Relaxed structures: Ag2Cu2Al

A uniaxial stress strained Ag2Cu2Al along [0001]. Positive strain is tensile. The atoms and the rest of the lattice relaxed, so that the only stress is the imposed one.

Ag2Cu2Al (R3m), relaxed in PBE (VASP):
{"group": "R3m", "cell": {"a": 2.839, "c": 32.667}, "sites": [["Ag", "3a", 0, 0, 0.4055], ["Ag", "3a", 0, 0, 0.9962], ["Al", "3a", 0, 0, 0.5931], ["Cu", "3a", 0, 0, 0.199], ["Cu", "3a", 0, 0, 0.8061]]}

Ag2Cu2Al (R3m), relaxed in BLYP (SIESTA):
{"group": "R3m", "cell": {"a": 2.901, "c": 33.168}, "sites": [["Ag", "3a", 0, 0, 0.4061], ["Ag", "3a", 0, 0, 0.9961], ["Al", "3a", 0, 0, 0.5921], ["Cu", "3a", 0, 0, 0.1985], ["Cu", "3a", 0, 0, 0.8071]]}

Ag2Cu2Al (R3m), +1.2% uniaxial strain along [0001], relaxed in PBEsol (Quantum ESPRESSO) (doubtful):
{"group": "R3m", "cell": {"a": 2.774, "c": 32.44}, "sites": [["Ag", "3a", 0, 0, 0.4055], ["Ag", "3a", 0, 0, 0.9968], ["Al", "3a", 0, 0, 0.5932], ["Cu", "3a", 0, 0, 0.1986], ["Cu", "3a", 0, 0, 0.8059]]}

Ag2Cu2Al (R3m), +1.2% uniaxial strain along [0001], relaxed in PBE (VASP):
{"group": "R3m", "cell": {"a": 2.828, "c": 33.06}, "sites": [["Ag", "3a", 0, 0, 0.0038], ["Ag", "3a", 0, 0, 0.5945], ["Al", "3a", 0, 0, 0.407], ["Cu", "3a", 0, 0, 0.1938], ["Cu", "3a", 0, 0, 0.801]]}

Ag2Cu2Al (R3m), +1.2% uniaxial strain along [0001], relaxed in BLYP (SIESTA):
{"group": "R3m", "cell": {"a": 2.889, "c": 33.571}, "sites": [["Ag", "3a", 0, 0, 0.4062], ["Ag", "3a", 0, 0, 0.9961], ["Al", "3a", 0, 0, 0.592], ["Cu", "3a", 0, 0, 0.1985], ["Cu", "3a", 0, 0, 0.8071]]}

Ag2Cu2Al (R3m), +2.4% uniaxial strain along [0001], relaxed in PBEsol (Quantum ESPRESSO) (doubtful):
{"group": "R3m", "cell": {"a": 2.766, "c": 32.824}, "sites": [["Ag", "3a", 0, 0, 0.4056], ["Ag", "3a", 0, 0, 0.9968], ["Al", "3a", 0, 0, 0.5931], ["Cu", "3a", 0, 0, 0.1986], ["Cu", "3a", 0, 0, 0.8059]]}

Ag2Cu2Al (R3m), +2.4% uniaxial strain along [0001], relaxed in PBE (VASP):
{"group": "R3m", "cell": {"a": 2.818, "c": 33.452}, "sites": [["Ag", "3a", 0, 0, 0.4056], ["Ag", "3a", 0, 0, 0.9963], ["Al", "3a", 0, 0, 0.5929], ["Cu", "3a", 0, 0, 0.199], ["Cu", "3a", 0, 0, 0.8063]]}

Ag2Cu2Al (R3m), +2.4% uniaxial strain along [0001], relaxed in BLYP (SIESTA):
{"group": "R3m", "cell": {"a": 2.879, "c": 33.969}, "sites": [["Ag", "3a", 0, 0, 0.4063], ["Ag", "3a", 0, 0, 0.9962], ["Al", "3a", 0, 0, 0.5918], ["Cu", "3a", 0, 0, 0.1984], ["Cu", "3a", 0, 0, 0.8072]]}

Ag2Cu2Al (R3m), +3.6% uniaxial strain along [0001], relaxed in PBEsol (Quantum ESPRESSO) (doubtful):
{"group": "R3m", "cell": {"a": 2.757, "c": 33.209}, "sites": [["Ag", "3a", 0, 0, 0.0031], ["Ag", "3a", 0, 0, 0.5944], ["Al", "3a", 0, 0, 0.407], ["Cu", "3a", 0, 0, 0.194], ["Cu", "3a", 0, 0, 0.8015]]}

Ag2Cu2Al (R3m), +3.6% uniaxial strain along [0001], relaxed in PBE (VASP):
{"group": "R3m", "cell": {"a": 2.809, "c": 33.844}, "sites": [["Ag", "3a", 0, 0, 0.0037], ["Ag", "3a", 0, 0, 0.5944], ["Al", "3a", 0, 0, 0.4072], ["Cu", "3a", 0, 0, 0.1937], ["Cu", "3a", 0, 0, 0.801]]}

Ag2Cu2Al (R3m), +3.6% uniaxial strain along [0001], relaxed in BLYP (SIESTA):
{"group": "R3m", "cell": {"a": 2.87, "c": 34.367}, "sites": [["Ag", "3a", 0, 0, 0.0037], ["Ag", "3a", 0, 0, 0.5936], ["Al", "3a", 0, 0, 0.4082], ["Cu", "3a", 0, 0, 0.1928], ["Cu", "3a", 0, 0, 0.8016]]}

Ag2Cu2Al (R3m), +3.6% uniaxial strain along [0001], other dimensions held, relaxed in PBEsol (Quantum ESPRESSO) (doubtful):
{"group": "R3m", "cell": {"a": 2.785, "c": 33.209}, "sites": [["Ag", "3a", 0, 0, 0.0032], ["Ag", "3a", 0, 0, 0.5943], ["Al", "3a", 0, 0, 0.4071], ["Cu", "3a", 0, 0, 0.194], ["Cu", "3a", 0, 0, 0.8015]]}

Ag2Cu2Al (R3m), +3.6% uniaxial strain along [0001], other dimensions held, relaxed in PBE (VASP):
{"group": "R3m", "cell": {"a": 2.839, "c": 33.844}, "sites": [["Ag", "3a", 0, 0, 0.0039], ["Ag", "3a", 0, 0, 0.5943], ["Al", "3a", 0, 0, 0.4073], ["Cu", "3a", 0, 0, 0.1936], ["Cu", "3a", 0, 0, 0.801]]}

Ag2Cu2Al (R3m), +3.6% uniaxial strain along [0001], other dimensions held, relaxed in BLYP (SIESTA):
{"group": "R3m", "cell": {"a": 2.901, "c": 34.367}, "sites": [["Ag", "3a", 0, 0, 0.4065], ["Ag", "3a", 0, 0, 0.9961], ["Al", "3a", 0, 0, 0.5916], ["Cu", "3a", 0, 0, 0.1984], ["Cu", "3a", 0, 0, 0.8074]]}
